Relaxed structures: Zr2WMoS8

One point defect at a time was put into Zr2WMoS8: S vacancy (site 4 of 8); S vacancy (site 6 of 8). The perfect cell has 36 atoms. Its lattice was held, and the atoms relaxed.

A neutral S vacancy (site 4 of 8) in Zr2WMoS8 (P3m1), 36-atom cell, relaxed in PBE+D3(BJ) (GPAW):
{"group": "P31m", "cell": {"a": 5.77, "c": 24.089}, "sites": [["Mo", "1a", 0, 0, 0.3725], ["Mo", "2b", "1/3", "2/3", 0.3723], ["S", "1a", 0, 0, 0.1853], ["S", "1a", 0, 0, 0.5548], ["S", "1a", 0, 0, 0.69], ["S", "2b", "1/3", "2/3", 0.0642], ["S", "2b", "1/3", "2/3", 0.191], ["S", "2b", "1/3", "2/3", 0.5547], ["S", "2b", "1/3", "2/3", 0.6902], ["S", "3c", 0, 0.3213, 0.8106], ["S", "3c", 0, 0.3327, 0.3099], ["S", "3c", 0, 0.3336, 0.4351], ["S", "3c", 0, 0.3459, 0.946], ["W", "3c", 0, 0.3412, 0.1271], ["Zr", "1a", 0, 0, 0.8874], ["Zr", "2b", "1/3", "2/3", 0.8734], ["Zr", "3c", 0, 0.3335, 0.6226]]}

A neutral S vacancy (site 6 of 8) in Zr2WMoS8 (P3m1), 36-atom cell, relaxed in PBE+D3(BJ) (GPAW):
{"group": "P31m", "cell": {"a": 5.77, "c": 24.089}, "sites": [["Mo", "1a", 0, 0, 0.3733], ["Mo", "2b", "1/3", "2/3", 0.3735], ["S", "1a", 0, 0, 0.0641], ["S", "1a", 0, 0, 0.1899], ["S", "1a", 0, 0, 0.5655], ["S", "2b", "1/3", "2/3", 0.0641], ["S", "2b", "1/3", "2/3", 0.1899], ["S", "2b", "1/3", "2/3", 0.553], ["S", "2b", "1/3", "2/3", 0.6925], ["S", "3c", 0, 0.3195, 0.8083], ["S", "3c", 0, 0.3328, 0.4361], ["S", "3c", 0, 0.3335, 0.3108], ["S", "3c", 0, 0.3477, 0.9435], ["W", "3c", 0, 0.3333, 0.127], ["Zr", "1a", 0, 0, 0.8856], ["Zr", "2b", "1/3", "2/3", 0.8711], ["Zr", "3c", 0, 0.354, 0.6221]]}
